Cubic RuAgTi2 from first principles

RuAgTi2 was derived from RuAgAl2 (Fm-3m; itself made from RuNiAl2 by substitution) by replacing Al by Ti.

PBEsol: plane-wave DFT (Quantum ESPRESSO), gave the structure
PET-OMAD-S: machine-learned potential, relaxed for itself
MS2: meta-GGA DFT (GPAW), relaxed for itself
LDA: plane-wave DFT (VASP), relaxed for itself

Computing times, on virtual CPUs of a shared Intel Xeon server
Method | k-points | One run
PBEsol (Quantum ESPRESSO) | 10×10×10 | 2.8 min on 1 CPU
LDA (VASP) | 10×10×10 | not given
MS2 (GPAW) | 10×10×10 | not given
PET-OMAD-S | n/a | under 1 s on 1 CPU
One run is the wall time to compute the 4-atom cell from scratch, at fixed geometry with those k-points, plus any analysis of its bands, orbitals and charges, which differs between methods.

PBEsol: This metal's shear constants change too much with the k-mesh or smearing to give. The Fermi velocity is from interpolated bands, which at times puts it 10 to 20% too low. The density of states is a broadened average over interpolated bands, and can be 20% or more from the value at the Fermi level itself.

Property | PBEsol | PET-OMAD-S | MS2 | LDA
Formation energy (eV/atom) | −0.216 | −0.202 | n/a | n/a
Volume per atom (Å³) | 15.32 | 15.33 | 15.55 | 14.92
Bulk modulus (GPa) | 178 | 164 | n/a | 192
Density of states at E_F (states/eV per atom) | 0.85 | n/a | 0.77 | 0.85
Highest phonon at Γ (cm⁻¹) | 239 | 219 | n/a | 241
Mean Fermi velocity (10⁵ m/s) | 3.2 | n/a | 3.3 | 3.3

It has no band gap in PBEsol, and the states at the Fermi level are mainly Ti d.

At 0 K, PBEsol finds no imaginary vibration at the zone centre.

The crystal is cubic (Fm-3m). Its primitive cell in POSCAR format:
RuAgTi2
1.0
0 3.1293 3.1293
3.1293 0 3.1293
3.1293 3.1293 0
Ti Ru Ag
2 1 1
Direct
0.25 0.25 0.25
0.75 0.75 0.75
0.5 0.5 0.5
0 0 0